Relaxed structures: TiMo

In TiMo, every Ti atom was replaced by Hf or W. Each began in the structure of TiMo, and the atoms and the lattice relaxed within its symmetry.

TiMo (Cmme), relaxed in r2SCAN (VASP):
{"group": "Cmme", "cell": {"a": 3.143, "b": 4.627, "c": 8.945}, "sites": [["Mo", "4g", 0, 0.25, 0.8805], ["Ti", "4g", 0, 0.25, 0.3623]]}

TiMo (Cmme), relaxed in PBEsol (VASP):
{"group": "Cmme", "cell": {"a": 3.112, "b": 4.568, "c": 8.876}, "sites": [["Mo", "4g", 0, 0.25, 0.8795], ["Ti", "4g", 0, 0.25, 0.3631]]}

TiMo (Cmme), relaxed in optPBE-vdW (VASP):
{"group": "Cmme", "cell": {"a": 3.154, "b": 4.63, "c": 8.978}, "sites": [["Mo", "4g", 0, 0.25, 0.8793], ["Ti", "4g", 0, 0.25, 0.3631]]}

HfMo (Cmme), relaxed in r2SCAN (VASP):
{"group": "Cmme", "cell": {"a": 3.25, "b": 4.911, "c": 9.285}, "sites": [["Hf", "4g", 0, 0.25, 0.3528], ["Mo", "4g", 0, 0.25, 0.8921]]}

HfMo (Cmme), relaxed in PBEsol (VASP):
{"group": "Cmme", "cell": {"a": 3.208, "b": 4.859, "c": 9.248}, "sites": [["Hf", "4g", 0, 0.25, 0.3535], ["Mo", "4g", 0, 0.25, 0.8916]]}

HfMo (Cmme), relaxed in optPBE-vdW (VASP):
{"group": "Cmme", "cell": {"a": 3.258, "b": 4.939, "c": 9.351}, "sites": [["Hf", "4g", 0, 0.25, 0.3533], ["Mo", "4g", 0, 0.25, 0.8919]]}

WMo (Cmme), relaxed in r2SCAN (VASP):
{"group": "Cmme", "cell": {"a": 3.16, "b": 4.48, "c": 8.949}, "sites": [["Mo", "4g", 0, 0.25, 0.8754], ["W", "4g", 0, 0.25, 0.3745]]}

WMo (Cmme), relaxed in optPBE-vdW (VASP):
{"group": "Cmme", "cell": {"a": 3.178, "b": 4.503, "c": 8.998}, "sites": [["Mo", "4g", 0, 0.25, 0.8756], ["W", "4g", 0, 0.25, 0.3743]]}

HfMo (Cmme), held on the lattice of TiMo, relaxed in r2SCAN (VASP):
{"group": "Cmme", "cell": {"a": 3.143, "b": 4.626, "c": 8.945}, "sites": [["Hf", "4g", 0, 0.25, 0.3583], ["Mo", "4g", 0, 0.25, 0.8879]]}

HfMo (Cmme), held on the lattice of TiMo, relaxed in PBEsol (VASP):
{"group": "Cmme", "cell": {"a": 3.112, "b": 4.568, "c": 8.875}, "sites": [["Hf", "4g", 0, 0.25, 0.3596], ["Mo", "4g", 0, 0.25, 0.887]]}

HfMo (Cmme), held on the lattice of TiMo, relaxed in optPBE-vdW (VASP):
{"group": "Cmme", "cell": {"a": 3.154, "b": 4.63, "c": 8.978}, "sites": [["Hf", "4g", 0, 0.25, 0.3592], ["Mo", "4g", 0, 0.25, 0.8874]]}
